Magnetic moments of VOs6B3 (Cm)

The starting structure is that of Rh6CoB3 (Cm), with Co replaced by V, and Rh replaced by Os.

Method
VASP relaxed the atoms and the lattice in PBE, with PBE PAW potentials (B, V_pv, Os), a 520 eV cutoff, Gaussian smearing of 0.1 eV and 4×4×6 k-points along the computed cell's own vectors. The spins are collinear and spin–orbit coupling is left out, so no moment has an orbital part. An atom's moment is the part within a sphere round it, so the atoms' moments needn't add up to the cell's.

Computing times, on virtual CPUs of a shared server
Method | k-points | Work | Runs | Total CPU time
PBE (VASP) | 4×4×6 | 1 cell of 20 atoms, relaxed | 5 | 1.9 h
A total includes any relaxation, mostly from another method's geometry, and further runs for band edges, spin states, other properties or references, whose cells and meshes can differ.

The PBE formation energy is against the pure elements, each relaxed by the same method, and has no fitted corrections. In a test on known compounds, such values lay typically 0.05 eV per atom from measured enthalpies, and over 0.18 in one case of ten. It doesn't show whether the crystal is stable against other compounds.

Structure
The crystal is monoclinic (Cm). Its 20-atom cell in fractional coordinates:
a, b, c = 7.468, 7.468, 4.842 Å; α, β, γ = 90.09°, 90.09°, 60.33°
B 0.1913 0.1913 0.2651
B 0.6172 0.1818 0.2729
B 0.1818 0.6172 0.2729
B 0.807 0.807 0.7612
B 0.3846 0.8207 0.7725
B 0.8207 0.3846 0.7725
V 0.0835 0.4511 0.9697
V 0.4511 0.0835 0.9697
Os 0.8778 0.8778 0.1636
Os 0.2382 0.8791 0.1743
Os 0.8791 0.2382 0.1743
Os 0.123 0.123 0.6659
Os 0.7569 0.1241 0.6809
Os 0.1241 0.7569 0.6809
Os 0.3367 0.3367 0.5253
Os 0.6651 0.6651 0.0094
Os 0.5449 0.5449 0.5131
Os 0.9239 0.5427 0.4731
Os 0.5427 0.9239 0.4731
Os 0.4503 0.4503 0.003

Spin moments in μB, in the same order of atoms:
PBE: 0.00 0.00 0.00 0.00 0.00 0.00 0.00 0.00 0.00 0.00 0.00 0.00 0.00 0.00 0.00 0.00 0.00 0.00 0.00 0.00

Results
Net spin moment of the 20-atom cell: PBE gives 0.00 μB
Formation energy: PBE gives −0.090 eV/atom
Volume: PBE gives 11.73 Å³ per atom

In PBE the state given has no atom with a moment of 0.1 μB or more, and no gap or one of under 0.1 eV. Its spins started with sizes of 2.5 μB on V. The crystal was first relaxed from a start with parallel spins, and one other pattern of signs was then tried at that geometry. That ended with much the same moments as the first. An order that wasn't tried may lie lower. The relaxation kept the symmetry of the atoms and their starting spins. Any distortions of under 0.02 Å were then averaged out.